Trigonal CaCo2TiO6 from first principles

CaCo2TiO6 was modelled from CaCo2HfO6 (R32; itself made from LaNiO3 by substitution) by replacing Hf by Ti.

Structure relaxed by PBEsol in the program VASP. Relaxed separately: the machine-learned potential MACE-MPA-0.

Computing times, on virtual CPUs of a shared server
Method | k-points | One run
PBEsol (VASP) | 8×8×8 | 30 s on 12 CPUs
MACE-MPA-0 | n/a | under 1 s on 1 CPU
One run is the wall time to compute the 10-atom cell from scratch, at fixed geometry with those k-points, plus any analysis of its bands, orbitals and charges, which differs between methods.

A machine-learned potential finds that this structure, once disturbed, distorts and gains at least 133 meV per atom. The properties listed below are for a state with no moment on Co.

Band gap (eV): PBEsol gives 0.15
Formation energy (eV/atom): PBEsol gives −1.949
Volume per atom (Å³): PBEsol gives 9.33, MACE-MPA-0 gives 10.50

At 0 K, MACE-MPA-0 finds it unstable, with imaginary vibration at the zone centre (down to 344i cm⁻¹).

The crystal is trigonal (R32). Its primitive cell in JSON:
{"lattice_angstrom": [[2.5862, 1.4932, 4.0272], [-2.5862, 1.4932, 4.0272], [0.0, -2.9863, 4.0272]], "species": ["O", "O", "O", "O", "O", "O", "Ca", "Co", "Co", "Ti"], "fractional": [[0.6285, 0.0, 0.3715], [0.0, 0.3715, 0.6285], [0.3715, 0.6285, 0.0], [0.9132, 0.5, 0.0868], [0.0868, 0.9132, 0.5], [0.5, 0.0868, 0.9132], [0.5, 0.5, 0.5], [0.7497, 0.7497, 0.7497], [0.2503, 0.2503, 0.2503], [0.0, 0.0, 0.0]]}